Relaxed structures: ScZr2Zn5

Films of ScZr2Zn5 with (100) faces were cut to different thicknesses. Each has the bulk's composition, and bare surfaces. Indices refer to the conventional cell of the ordered crystal (I4/mmm). The in-plane lattice was held at the bulk's, and all atoms relaxed.

ScZr2Zn5 (I4/mmm), relaxed in PBEsol:
{"group": "I4/mmm", "cell": {"a": 4.425, "c": 13.565}, "sites": [["Sc", "2a", 0, 0, 0], ["Zn", "2b", 0, 0, 0.5], ["Zn", "8g", 0, 0.5, 0.1152], ["Zr", "4e", 0, 0, 0.2597]]}

The (100) surface of ScZr2Zn5 (I4/mmm), 4.4 Å film, relaxed in r2SCAN:
16
Lattice="4.4688 0 0 0 13.6373 0 0 0 15.2132" pbc="T T F"
Zn 0 1.461 6.317
Zn 0 5.137 6.3
Zn 0 8.501 6.3
Zn 0 12.177 6.317
Zn 2.234 0 6.631
Zr 2.234 3.139 6.638
Sc 2.234 6.819 6.637
Zr 2.234 10.498 6.638
Sc 0 0 8.576
Zr 0 3.679 8.575
Zn 0 6.819 8.582
Zr 0 9.958 8.575
Zn 2.234 1.682 8.913
Zn 2.234 5.358 8.896
Zn 2.234 8.279 8.896
Zn 2.234 11.955 8.913

The (100) surface of ScZr2Zn5 (I4/mmm), 4.4 Å film, relaxed in PBEsol:
16
Lattice="4.4256 0 0 0 13.5632 0 0 0 15.2132" pbc="T T F"
Zn 0 5.102 6.293
Zn 0 8.462 6.293
Zn 0 1.471 6.366
Zn 0 12.092 6.366
Sc 2.213 6.782 6.622
Zn 2.213 0 6.672
Zr 2.213 3.14 6.656
Zr 2.213 10.423 6.656
Zn 0 6.782 8.541
Sc 0 0 8.591
Zr 0 3.642 8.557
Zr 0 9.921 8.557
Zn 2.213 5.311 8.848
Zn 2.213 8.252 8.848
Zn 2.213 1.68 8.92
Zn 2.213 11.883 8.92

The (100) surface of ScZr2Zn5 (I4/mmm), 6.6 Å film, relaxed in r2SCAN:
24
Lattice="4.4688 0 0 0 13.6373 0 0 0 17.4263" pbc="T T F"
Sc 2.234 6.819 6.319
Zn 0 1.506 6.411
Zn 0 12.132 6.411
Zn 0 5.227 6.51
Zn 0 8.41 6.51
Zn 2.234 0 6.636
Zr 2.234 3.274 6.579
Zr 2.234 10.364 6.579
Sc 0 0 8.713
Zn 2.234 1.559 8.713
Zr 0 3.521 8.713
Zn 2.234 5.328 8.713
Zn 0 6.819 8.713
Zn 2.234 8.31 8.713
Zr 0 10.116 8.713
Zn 2.234 12.079 8.713
Zn 2.234 0 10.79
Zr 2.234 3.274 10.847
Zr 2.234 10.364 10.847
Zn 0 5.227 10.916
Zn 0 8.41 10.916
Zn 0 1.506 11.015
Zn 0 12.132 11.015
Sc 2.234 6.819 11.107

The (100) surface of ScZr2Zn5 (I4/mmm), 6.6 Å film, relaxed in PBEsol:
24
Lattice="4.4256 0 0 0 13.5632 0 0 0 17.4263" pbc="T T F"
Sc 2.213 6.782 6.331
Zn 0 1.515 6.436
Zn 0 12.048 6.436
Zn 0 5.193 6.53
Zn 0 8.37 6.53
Zn 2.213 0 6.643
Zr 2.213 3.272 6.62
Zr 2.213 10.291 6.62
Sc 0 0 8.713
Zn 2.213 1.551 8.713
Zr 0 3.495 8.713
Zn 2.213 5.313 8.713
Zn 0 6.782 8.713
Zn 2.213 8.25 8.713
Zr 0 10.068 8.713
Zn 2.213 12.012 8.713
Zn 2.213 0 10.783
Zr 2.213 3.272 10.806
Zr 2.213 10.291 10.806
Zn 0 5.193 10.896
Zn 0 8.37 10.896
Zn 0 1.515 10.99
Zn 0 12.048 10.99
Sc 2.213 6.782 11.095

The (100) surface of ScZr2Zn5 (I4/mmm), 8.9 Å film, relaxed in r2SCAN:
32
Lattice="4.4688 0 0 0 13.6373 0 0 0 19.6394" pbc="T T F"
Zn 0 1.408 6.344
Sc 2.234 6.819 6.281
Zn 0 12.229 6.344
Zn 0 5.135 6.504
Zn 0 8.502 6.504
Zn 2.234 0 6.637
Zr 2.234 3.128 6.593
Zr 2.234 10.509 6.593
Zn 2.234 5.262 8.574
Zn 2.234 8.375 8.574
Sc 0 0 8.728
Zr 0 3.467 8.733
Zn 0 6.819 8.658
Zr 0 10.17 8.733
Zn 2.234 1.53 8.826
Zn 2.234 12.107 8.826
Zn 0 5.289 10.813
Zn 0 8.349 10.813
Zr 2.234 3.352 10.906
Sc 2.234 6.819 10.911
Zr 2.234 10.286 10.906
Zn 2.234 0 10.981
Zn 0 1.556 11.066
Zn 0 12.081 11.066
Zr 0 3.69 13.047
Zn 0 6.819 13.002
Zr 0 9.947 13.047
Zn 2.234 1.683 13.135
Zn 2.234 11.954 13.135
Zn 2.234 5.411 13.296
Zn 2.234 8.227 13.296
Sc 0 0 13.359

The (100) surface of ScZr2Zn5 (I4/mmm), 8.9 Å film, relaxed in PBEsol:
32
Lattice="4.4256 0 0 0 13.5632 0 0 0 19.6394" pbc="T T F"
Sc 2.213 6.782 6.301
Zn 0 1.417 6.379
Zn 0 12.147 6.379
Zn 0 5.098 6.538
Zn 0 8.465 6.538
Zr 2.213 3.123 6.638
Zr 2.213 10.44 6.638
Zn 2.213 0 6.653
Zn 2.213 5.242 8.583
Zn 2.213 8.321 8.583
Sc 0 0 8.735
Zn 0 6.782 8.663
Zn 2.213 1.522 8.84
Zr 0 3.437 8.751
Zr 0 10.126 8.751
Zn 2.213 12.042 8.84
Zn 0 5.26 10.799
Zn 0 8.303 10.799
Zr 2.213 3.345 10.889
Sc 2.213 6.782 10.905
Zr 2.213 10.219 10.889
Zn 2.213 0 10.977
Zn 0 1.539 11.056
Zn 0 12.024 11.056
Zr 0 3.658 13.001
Zn 0 6.782 12.987
Zr 0 9.905 13.001
Zn 2.213 1.683 13.101
Zn 2.213 11.88 13.101
Sc 0 0 13.338
Zn 2.213 5.365 13.26
Zn 2.213 8.198 13.26

The (100) surface of ScZr2Zn5 (I4/mmm), 11.1 Å film, relaxed in r2SCAN:
40
Lattice="4.4688 0 0 0 13.6373 0 0 0 21.8526" pbc="T T F"
Zn 0 1.44 6.261
Sc 2.234 6.819 6.299
Zn 0 12.197 6.261
Zn 0 5.166 6.495
Zn 0 8.471 6.495
Zn 2.234 0 6.593
Zr 2.234 3.158 6.582
Zr 2.234 10.48 6.582
Sc 0 0 8.58
Zn 2.234 5.277 8.596
Zn 2.234 8.361 8.596
Zr 0 3.527 8.748
Zn 0 6.819 8.695
Zr 0 10.11 8.748
Zn 2.234 1.549 8.807
Zn 2.234 12.089 8.807
Zn 2.234 0 10.926
Zn 0 1.519 10.926
Zr 2.234 3.332 10.926
Zn 0 5.285 10.926
Sc 2.234 6.819 10.926
Zn 0 8.353 10.926
Zr 2.234 10.306 10.926
Zn 0 12.118 10.926
Zn 2.234 1.549 13.046
Zn 2.234 12.089 13.046
Zr 0 3.527 13.104
Zr 0 10.11 13.104
Zn 0 6.819 13.158
Sc 0 0 13.272
Zn 2.234 5.277 13.257
Zn 2.234 8.361 13.257
Zn 2.234 0 15.26
Zr 2.234 3.158 15.27
Zr 2.234 10.48 15.27
Zn 0 5.166 15.358
Zn 0 8.471 15.358
Zn 0 1.44 15.592
Sc 2.234 6.819 15.554
Zn 0 12.197 15.592

The (100) surface of ScZr2Zn5 (I4/mmm), 11.1 Å film, relaxed in PBEsol:
40
Lattice="4.4256 0 0 0 13.5632 0 0 0 21.8526" pbc="T T F"
Zn 0 1.452 6.304
Sc 2.213 6.782 6.336
Zn 0 12.111 6.304
Zn 0 5.125 6.538
Zn 0 8.438 6.538
Zn 2.213 0 6.62
Zr 2.213 3.149 6.639
Zr 2.213 10.414 6.639
Sc 0 0 8.593
Zn 2.213 5.253 8.62
Zn 2.213 8.31 8.62
Zn 0 6.782 8.709
Zn 2.213 1.54 8.835
Zr 0 3.497 8.773
Zr 0 10.066 8.773
Zn 2.213 12.023 8.835
Zn 2.213 0 10.926
Zn 0 1.51 10.926
Zr 2.213 3.327 10.926
Zn 0 5.255 10.926
Sc 2.213 6.782 10.926
Zn 0 8.309 10.926
Zr 2.213 10.236 10.926
Zn 0 12.053 10.926
Zn 2.213 1.54 13.018
Zn 2.213 12.023 13.018
Zr 0 3.497 13.08
Zn 0 6.782 13.143
Zr 0 10.066 13.08
Zn 2.213 5.253 13.233
Zn 2.213 8.31 13.233
Sc 0 0 13.26
Zn 2.213 0 15.232
Zr 2.213 3.149 15.214
Zr 2.213 10.414 15.214
Zn 0 5.125 15.314
Zn 0 8.438 15.314
Zn 0 1.452 15.549
Sc 2.213 6.782 15.517
Zn 0 12.111 15.549
